Relaxed structures: VNi3

In VNi3, a fraction x of the Ni atoms was replaced by Cu. Every composition used one cell of 8 atoms with 6 of these sites, and the atoms and the lattice relaxed.

V2CuNi5 (Cmmm), relaxed in PBEsol (VASP) (doubtful: it relaxed to a cell whose proportions differ from the given one's by over 8%):
{"group": "Cmmm", "cell": {"a": 4.97, "b": 7.054, "c": 4.976}, "sites": [["Cu", "2b", 0, 0.5, 0], ["Ni", "2d", 0, 0, 0.5], ["Ni", "8m", 0.25, 0.25, 0.2506], ["V", "2a", 0, 0, 0], ["V", "2c", 0, 0.5, 0.5]]}

VCu2Ni (I-4m2), spin-polarized, relaxed in r2SCAN (VASP):
{"group": "I-4m2", "cell": {"a": 3.651, "c": 7.043}, "sites": [["Cu", "2b", 0, 0, 0.5], ["Cu", "2d", 0, 0.5, 0.75], ["Ni", "2c", 0, 0.5, 0.25], ["V", "2a", 0, 0, 0]]}

VCu2Ni (I-4m2), spin-polarized, relaxed in PBEsol (VASP) (doubtful: it relaxed to a cell whose proportions differ from the given one's by over 8%):
{"group": "I-4m2", "cell": {"a": 3.665, "c": 6.848}, "sites": [["Cu", "2b", 0, 0, 0.5], ["Cu", "2d", 0, 0.5, 0.75], ["Ni", "2c", 0, 0.5, 0.25], ["V", "2a", 0, 0, 0]]}

VCu3 (I4/mmm), relaxed in r2SCAN (VASP):
{"group": "I4/mmm", "cell": {"a": 4.069, "c": 5.766}, "sites": [["Cu", "2b", 0, 0, 0.5], ["Cu", "4d", 0, 0.5, 0.25], ["V", "2a", 0, 0, 0]]}

VCu3 (I4/mmm), relaxed in PBEsol (VASP):
{"group": "I4/mmm", "cell": {"a": 4.053, "c": 5.744}, "sites": [["Cu", "2b", 0, 0, 0.5], ["Cu", "4d", 0, 0.5, 0.25], ["V", "2a", 0, 0, 0]]}
